Monoclinic PdSeBr from first principles

This crystal was derived from PdSBr (C2/m) by replacing S by Se.

Structure relaxed by r2SCAN+rVV10 in the program VASP. Also run on that structure: G0W0@HSE06 (VASP). Relaxed separately: rev-vdW-DF2 (VASP).

Computing times, on virtual CPUs of a shared Intel Xeon server
Method | k-points | One run
r2SCAN+rVV10 (VASP) | 8×8×8 | 4.5 min on 2 CPUs
rev-vdW-DF2 (VASP) | 8×8×8 | 3 min on 1 CPU
MS2 (VASP) | 8×8×8 | 6.6 min on 2 CPUs
TASK (VASP) | 8×8×8 | 3.1 min on 2 CPUs
CAM-B3LYP (VASP) | 4×4×4 | 6.2 min on 16 CPUs
HSE06 (VASP) | 4×4×4 | 4.9 min on 16 CPUs
G0W0@HSE06 (VASP) | 3×3×3 | 23 min on 16 CPUs
evGW0@r2SCAN (VASP) | 3×3×3 | 16 min on 16 CPUs
One run is the wall time to compute the 6-atom cell from scratch, at fixed geometry with those k-points, plus any analysis of its bands, orbitals and charges, which differs between methods.

The G0W0@HSE06 k-mesh misses a band edge, which was reached by a step of 0.12 eV along the r2SCAN+rVV10 bands. The formation energy's elemental references include the Br2 molecule.

Property | Method and value
Band gap (eV) | r2SCAN+rVV10 gives 0.76, G0W0@HSE06 gives 2.06, rev-vdW-DF2 gives 0.51
Formation energy (eV/atom) | r2SCAN+rVV10 gives −0.484, rev-vdW-DF2 gives −0.409
Volume per atom (Å³) | r2SCAN+rVV10 gives 24.22, rev-vdW-DF2 gives 24.14
Harmonic-mean electron mass (m_e) | r2SCAN+rVV10 gives 0.475, rev-vdW-DF2 gives 0.447
Harmonic-mean hole mass (m_e) | r2SCAN+rVV10 gives 1.64

In r2SCAN+rVV10 the gap is indirect; the valence edge is mainly Pd d and Se p; the conduction edge is mainly Pd d. The self-consistent evGW0@r2SCAN in the program VASP gives a band gap of 1.78 eV. CAM-B3LYP typically makes a semiconductor's gap 2.5 eV too wide. The hybrid CAM-B3LYP in the program VASP disagrees on the band gap, giving 4.53 eV.

data_PdSeBr
_symmetry_space_group_name_H-M 'C2/m'
_symmetry_Int_Tables_number 12
_cell_length_a 13.379
_cell_length_b 3.534
_cell_length_c 7.314
_cell_angle_alpha 90
_cell_angle_beta 122.81
_cell_angle_gamma 90
loop_
_atom_site_label
_atom_site_fract_x
_atom_site_fract_y
_atom_site_fract_z
Se1 0.5656 0 0.1961
Br1 0.1562 0 0.716
Pd1 0.1969 0 0.2305